Relaxed structures: Ca2Pd3AgAs4

One point defect at a time was put into Ca2Pd3AgAs4: As-on-Ca antisite; As-on-Ag antisite; Ag interstitial. The perfect cell has 40 atoms. Its lattice was held, and the atoms relaxed.

Ca2Pd3AgAs4 (P-4m2), relaxed in r2SCAN:
{"group": "P-4m2", "cell": {"a": 4.322, "c": 10.483}, "sites": [["Ag", "1b", 0.5, 0.5, 0], ["As", "1c", 0.5, 0.5, 0.5], ["As", "1d", 0, 0, 0.5], ["As", "2g", 0, 0.5, 0.8562], ["Ca", "2g", 0, 0.5, 0.2505], ["Pd", "1a", 0, 0, 0], ["Pd", "2g", 0, 0.5, 0.6232]]}

Ca2Pd3AgAs4 (P-4m2), relaxed in PBEsol:
{"group": "P-4m2", "cell": {"a": 4.278, "c": 10.428}, "sites": [["Ag", "1b", 0.5, 0.5, 0], ["As", "1c", 0.5, 0.5, 0.5], ["As", "1d", 0, 0, 0.5], ["As", "2g", 0, 0.5, 0.8578], ["Ca", "2g", 0, 0.5, 0.2494], ["Pd", "1a", 0, 0, 0], ["Pd", "2g", 0, 0.5, 0.6255]]}

A neutral As-on-Ca antisite in Ca2Pd3AgAs4 (P-4m2), 40-atom cell, relaxed in r2SCAN:
40
Lattice="0 8.6431 0 -8.6431 0 0 4.3215 4.3215 10.4827" pbc="T T T"
Pd -4.322 0.016 0.04
Pd -4.322 4.305 0.04
Ag -6.486 6.482 0.028
Ag -2.157 6.482 0.028
Pd 0 0.12 0.126
Pd 0 4.201 0.126
As -6.415 4.355 1.54
As -2.228 4.355 1.54
As -6.415 8.609 1.54
As -2.228 8.609 1.54
As 0 2.161 1.68
Ca -4.322 2.161 2.684
Ca -4.322 6.482 2.739
Ca 0 6.482 2.662
Pd -6.488 4.303 3.97
Pd -2.155 4.303 3.97
Pd -6.488 8.662 3.97
Pd -2.155 8.662 3.97
As -4.322 4.272 5.244
As -2.126 6.482 5.22
As 2.126 6.482 5.22
As -4.322 8.693 5.244
As 0 4.293 5.26
As 0 8.672 5.26
As -2.143 10.804 5.286
As 2.143 10.804 5.286
Pd -4.322 6.482 6.418
Pd 0 6.482 6.534
Pd -4.322 10.804 6.597
Pd 0 10.804 6.603
Ca -2.168 4.311 7.867
Ca 2.168 4.311 7.867
Ca -2.168 8.654 7.867
Ca 2.168 8.654 7.867
As -4.322 6.482 8.862
As 0 6.482 8.968
As -4.322 10.804 9.049
As 0 10.804 9.03
Ag -2.128 6.482 10.474
Ag 2.128 6.482 10.474

A neutral As-on-Ca antisite in Ca2Pd3AgAs4 (P-4m2), 40-atom cell, relaxed in PBEsol:
40
Lattice="0 8.5564 0 -8.5564 0 0 4.2782 4.2782 10.4283" pbc="T T T"
Pd -4.278 0.022 0.035
Pd -4.278 4.256 0.035
Ag -6.422 6.417 0.034
Ag -2.134 6.417 0.034
Pd 0 0.081 0.1
Pd 0 4.197 0.1
As -6.366 4.301 1.514
As -2.19 4.301 1.514
As -6.366 8.533 1.514
As -2.19 8.533 1.514
As 0 2.139 1.702
Ca 0 6.417 2.64
Ca -4.278 2.139 2.652
Ca -4.278 6.417 2.709
Pd -6.425 4.257 3.925
Pd -2.131 4.257 3.925
Pd -6.425 8.577 3.925
Pd -2.131 8.577 3.925
As -4.278 4.235 5.216
As 0 4.25 5.232
As -2.111 6.417 5.194
As 2.111 6.417 5.194
As -4.278 8.6 5.216
As 0 8.585 5.232
As -2.123 10.695 5.258
As 2.123 10.695 5.258
Pd -4.278 6.417 6.43
Pd 0 6.417 6.52
Pd -4.278 10.695 6.583
Pd 0 10.695 6.59
Ca -2.143 4.267 7.839
Ca 2.143 4.267 7.839
Ca -2.143 8.567 7.839
Ca 2.143 8.567 7.839
As -4.278 6.417 8.853
As 0 6.417 8.933
As -4.278 10.695 9.012
As 0 10.695 9.002
Ag -2.112 6.417 10.414
Ag 2.112 6.417 10.414

A neutral As-on-Ag antisite in Ca2Pd3AgAs4 (P-4m2), 40-atom cell, relaxed in r2SCAN:
40
Lattice="0 8.6431 0 -8.6431 0 0 4.3215 4.3215 10.4827" pbc="T T T"
Pd -4.516 0.157 0.005
Pd -4.516 4.171 0.005
Pd -0.067 4.333 0.006
Ag -2.209 6.485 0.009
Pd -0.067 8.637 0.006
Ag -2.078 2.164 0.052
As -2.228 4.334 1.503
As -6.58 4.382 1.544
As -6.58 8.588 1.544
As -2.228 8.636 1.503
Ca -0.009 2.164 2.635
Ca -4.345 6.485 2.62
Ca -4.305 2.164 2.693
Ca -0.092 6.485 2.67
Pd -2.183 4.319 3.947
Pd -2.183 8.651 3.947
Pd -6.451 4.315 3.965
Pd -6.451 8.655 3.965
As -2.187 2.164 5.249
As -0.002 4.306 5.204
As -2.205 6.485 5.224
As -0.002 8.664 5.204
As -4.308 4.33 5.296
As -6.439 6.485 5.254
As -4.308 8.64 5.296
As 2.166 10.807 5.271
Pd -0.019 6.485 6.435
Pd -0.017 10.807 6.53
Pd -4.309 6.485 6.635
Pd -4.324 10.807 6.577
Ca -2.145 4.296 7.83
Ca 2.171 4.267 7.838
Ca -2.145 8.674 7.83
Ca 2.171 8.703 7.838
As 0.238 6.485 8.848
As -4.349 10.807 9.016
As -0.017 10.807 8.984
As -4.224 6.485 9.062
As -1.795 6.485 10.416
Ag -2.169 10.807 10.478

A neutral As-on-Ag antisite in Ca2Pd3AgAs4 (P-4m2), 40-atom cell, relaxed in PBEsol:
40
Lattice="0 8.5564 0 -8.5564 0 0 4.2782 4.2782 10.4283" pbc="T T T"
Pd -0.024 0.014 0.01
Pd -4.437 0.138 0.002
Ag -2.082 2.142 0.036
Pd -4.437 4.146 0.002
Pd -0.024 4.27 0.01
Ag -2.167 6.42 0.008
As -6.491 4.349 1.527
As -2.195 4.288 1.469
As -6.491 8.491 1.527
As -2.195 8.552 1.469
Ca -0.016 2.142 2.615
Ca -4.286 6.42 2.604
Ca -0.077 6.42 2.641
Ca -4.262 2.142 2.665
Pd -6.4 4.264 3.928
Pd -2.156 4.273 3.893
Pd -6.4 8.576 3.928
Pd -2.156 8.567 3.893
As -2.153 2.142 5.221
As -4.267 4.279 5.25
As -0.011 4.261 5.193
As -6.39 6.42 5.219
As -2.169 6.42 5.186
As -4.267 8.561 5.25
As -0.011 8.579 5.193
As 2.141 10.698 5.257
Pd -0.019 6.42 6.448
Pd -0.016 10.698 6.54
Pd -4.264 6.42 6.578
Pd -4.274 10.698 6.562
Ca 2.149 4.237 7.813
Ca -2.13 4.26 7.801
Ca -2.13 8.58 7.801
Ca 2.149 8.604 7.813
As 0.195 6.42 8.84
As -4.237 6.42 8.988
As -4.298 10.698 8.982
As -0.01 10.698 8.97
As -1.891 6.42 10.405
Ag -2.147 10.698 10.42

A neutral Ag interstitial in Ca2Pd3AgAs4 (P-4m2), 40-atom cell, relaxed in r2SCAN:
41
Lattice="0 8.6431 0 -8.6431 0 0 4.3215 4.3215 10.4827" pbc="T T T"
Ag -6.475 2.262 0.005
Pd -4.325 4.374 0.006
Ag -6.475 6.487 0.005
Ag -2.069 2.161 0.099
Pd -0.004 4.374 0.147
Ag -2.069 6.588 0.099
As -6.361 8.696 1.416
As -2.675 8.696 1.546
As -6.445 4.374 1.572
As -2.195 4.374 1.58
Ag -0.23 8.696 1.931
Ca -4.359 2.307 2.702
Ca -4.359 6.441 2.702
Ca 0.032 2.624 2.904
Ca 0.032 6.124 2.904
Pd -6.621 8.696 3.829
Pd -2.199 8.696 3.947
Pd -6.392 4.374 4.059
Pd -2.214 4.374 4.073
As -4.419 8.696 5.116
As -6.471 2.163 5.245
As -6.471 6.585 5.245
As -2.153 6.57 5.291
As -0.051 8.696 5.272
As -2.153 10.822 5.291
As -4.313 4.374 5.433
As 0.038 4.374 5.372
Pd -4.329 6.663 6.518
Pd -4.329 10.729 6.518
Pd 0.037 6.573 6.556
Pd 0.037 10.819 6.556
Ca -2.057 4.374 7.7
Ca 2.204 4.374 7.857
Ca -2.135 8.696 7.888
Ca 2.172 8.696 7.954
As 0.062 6.592 8.988
As -4.329 6.654 8.953
As -4.329 10.738 8.953
As 0.062 10.799 8.988
Pd -3.941 4.374 9.843
Pd -0.089 4.374 10.25

A neutral Ag interstitial in Ca2Pd3AgAs4 (P-4m2), 40-atom cell, relaxed in PBEsol:
41
Lattice="0 8.5564 0 -8.5564 0 0 4.2782 4.2782 10.4283" pbc="T T T"
Pd -4.274 4.33 0.014
Ag -2.036 2.125 0.101
Pd 0.004 4.33 0.135
Ag -2.036 6.536 0.101
As -6.301 8.609 1.388
As -6.371 4.33 1.54
As -2.174 4.33 1.543
As -2.653 8.609 1.528
Ag -0.231 8.609 1.975
Ca -4.316 2.283 2.674
Ca -4.316 6.378 2.674
Ca 0.035 2.608 2.868
Ca 0.035 6.053 2.868
Pd -6.543 8.609 3.787
Pd -2.196 8.609 3.915
Pd -6.328 4.33 4.005
Pd -2.197 4.33 4.016
As -4.377 8.609 5.105
As -6.408 2.145 5.215
As -6.408 6.516 5.215
As -0.048 8.609 5.229
As -2.138 2.163 5.264
As 0.031 4.33 5.337
As -2.138 6.498 5.264
As -4.272 4.33 5.4
Pd 0.034 6.506 6.537
Pd -4.29 6.588 6.515
Pd -4.29 10.629 6.515
Pd 0.034 10.711 6.537
Ca -2.051 4.33 7.68
Ca 2.177 4.33 7.822
Ca -2.109 8.609 7.85
Ca 2.154 8.609 7.922
As -4.279 6.589 8.926
As -4.279 10.628 8.926
As 0.074 6.53 8.951
As 0.074 10.687 8.951
Pd -3.939 4.33 9.846
Pd -0.093 4.33 10.195
Ag -2.119 6.516 10.422
Ag -2.119 10.702 10.422
